Relaxed structures: W3MoSe12

Hydrostatic pressure was applied to W3MoSe12. The atoms and the lattice relaxed at each pressure.

W3MoSe12 (P4), at 1 GPa, relaxed in PBE+D3(BJ):
{"group": "P4", "cell": {"a": 6.205, "c": 10.997}, "sites": [["Mo", "1b", 0.5, 0.5, 0.3065], ["Se", "1a", 0, 0, 0.4905], ["Se", "1a", 0, 0, 0.9919], ["Se", "1b", 0.5, 0.5, 0.0074], ["Se", "1b", 0.5, 0.5, 0.51], ["Se", "4d", 0.1437, 0.6438, 0.2508], ["Se", "4d", 0.1445, 0.3553, 0.749], ["W", "1a", 0, 0, 0.1967], ["W", "1a", 0, 0, 0.6951], ["W", "1b", 0.5, 0.5, 0.8028]]}

W3MoSe12 (P4), at 2 GPa, relaxed in PBE+D3(BJ):
{"group": "P4", "cell": {"a": 6.226, "c": 10.506}, "sites": [["Mo", "1b", 0.5, 0.5, 0.3035], ["Se", "1a", 0, 0, 0.4841], ["Se", "1a", 0, 0, 0.9854], ["Se", "1b", 0.5, 0.5, 0.014], ["Se", "1b", 0.5, 0.5, 0.5168], ["Se", "4d", 0.1424, 0.642, 0.2504], ["Se", "4d", 0.1429, 0.357, 0.749], ["W", "1a", 0, 0, 0.2003], ["W", "1a", 0, 0, 0.6987], ["W", "1b", 0.5, 0.5, 0.7995]]}

W3MoSe12 (P4), at 4 GPa, relaxed in PBE+D3(BJ):
{"group": "P4", "cell": {"a": 6.255, "c": 9.903}, "sites": [["Mo", "1b", 0.5, 0.5, 0.2933], ["Se", "1a", 0, 0, 0.4796], ["Se", "1a", 0, 0, 0.9798], ["Se", "1b", 0.5, 0.5, 0.0207], ["Se", "1b", 0.5, 0.5, 0.5214], ["Se", "4d", 0.1398, 0.6392, 0.25], ["Se", "4d", 0.1406, 0.36, 0.7485], ["W", "1a", 0, 0, 0.2099], ["W", "1a", 0, 0, 0.7093], ["W", "1b", 0.5, 0.5, 0.7919]]}
